Relaxed structures: Mn2Sb

Films of Mn2Sb with (100) faces were cut to different thicknesses. Each has the bulk's composition, and bare surfaces. The in-plane lattice was held at the bulk's, and all atoms relaxed.

Mn2Sb (P4/nmm), spin-polarized, not the ground state, relaxed in PBEsol (Quantum ESPRESSO):
{"group": "P4/nmm", "origin": 2, "cell": {"a": 3.872, "c": 6.285}, "sites": [["Mn", "2a", 0.25, 0.75, 0], ["Mn", "2c", 0.25, 0.25, 0.7147], ["Sb", "2c", 0.25, 0.25, 0.2885]]}

The (100) surface of Mn2Sb (P4/nmm), 3.9 Å film, spin-polarized, not the ground state, relaxed in PBEsol (Quantum ESPRESSO):
6
Lattice="3.8723 0 0 0 6.2839 0 0 0 14.9357" pbc="T T F"
Sb 1.936 4.632 6.027
Mn 0 0.167 6.599
Mn 1.936 2.183 7.147
Mn 0 4.101 7.789
Mn 1.936 6.117 8.336
Sb 0 1.652 8.909

The (100) surface of Mn2Sb (P4/nmm), 5.8 Å film, spin-polarized, not the ground state, relaxed in PBEsol (Quantum ESPRESSO):
9
Lattice="3.8723 0 0 0 6.2839 0 0 0 16.8715" pbc="T T F"
Sb 1.936 4.489 6.412
Mn 1.936 1.834 6.527
Mn 0 6.205 6.708
Mn 1.936 0.012 8.436
Sb 0 1.877 8.436
Mn 0 4.436 8.436
Mn 0 6.205 10.164
Mn 1.936 1.834 10.344
Sb 1.936 4.489 10.46

The (100) surface of Mn2Sb (P4/nmm), 7.7 Å film, spin-polarized, not the ground state, relaxed in PBEsol (Quantum ESPRESSO):
12
Lattice="3.8723 0 0 0 6.2839 0 0 0 18.8072" pbc="T T F"
Sb 1.936 4.957 6.166
Mn 0 0.365 6.709
Mn 1.936 2.456 7.061
Mn 0 4.439 8.043
Mn 1.936 0.161 8.467
Sb 0 1.916 8.819
Sb 1.936 4.368 9.988
Mn 0 6.123 10.34
Mn 1.936 1.845 10.764
Mn 0 3.828 11.746
Mn 1.936 5.919 12.098
Sb 0 1.327 12.641

The (100) surface of Mn2Sb (P4/nmm), 9.7 Å film, spin-polarized, not the ground state, relaxed in PBEsol (Quantum ESPRESSO):
15
Lattice="3.8723 0 0 0 6.2839 0 0 0 20.7429" pbc="T T F"
Sb 1.936 4.612 6.246
Mn 0 0.023 6.628
Mn 1.936 2.014 6.749
Mn 0 4.371 8.241
Mn 1.936 6.23 8.433
Sb 0 1.778 8.558
Mn 1.936 1.669 10.371
Sb 1.936 4.358 10.371
Mn 0 6.15 10.371
Sb 0 1.778 12.185
Mn 1.936 6.23 12.31
Mn 0 4.371 12.502
Mn 1.936 2.014 13.994
Mn 0 0.023 14.115
Sb 1.936 4.612 14.497
